Relaxed structures: In3AlP2Sb2

In In3AlP2Sb2, every Sb atom was replaced by As or Bi. Each began in the structure of In3AlP2Sb2, and the atoms and the lattice relaxed within its symmetry.

In3AlP2As2 (R3m), relaxed in PBEsol (VASP):
{"group": "R3m", "cell": {"a": 4.153, "c": 40.864}, "sites": [["Al", "3a", 0, 0, 0.7477], ["As", "3a", 0, 0, 0.5621], ["As", "3a", 0, 0, 0.8076], ["In", "3a", 0, 0, 0.0023], ["In", "3a", 0, 0, 0.2525], ["In", "3a", 0, 0, 0.498], ["P", "3a", 0, 0, 0.0651], ["P", "3a", 0, 0, 0.3147]]}

In3AlP2Bi2 (R3m), held on the lattice of In3AlP2Sb2, relaxed in PBEsol (VASP):
{"group": "R3m", "cell": {"a": 4.303, "c": 42.604}, "sites": [["Al", "3a", 0, 0, 0.7396], ["Bi", "3a", 0, 0, 0.5645], ["Bi", "3a", 0, 0, 0.8031], ["In", "3a", 0, 0, 0.0024], ["In", "3a", 0, 0, 0.2605], ["In", "3a", 0, 0, 0.4987], ["P", "3a", 0, 0, 0.0621], ["P", "3a", 0, 0, 0.3191]]}
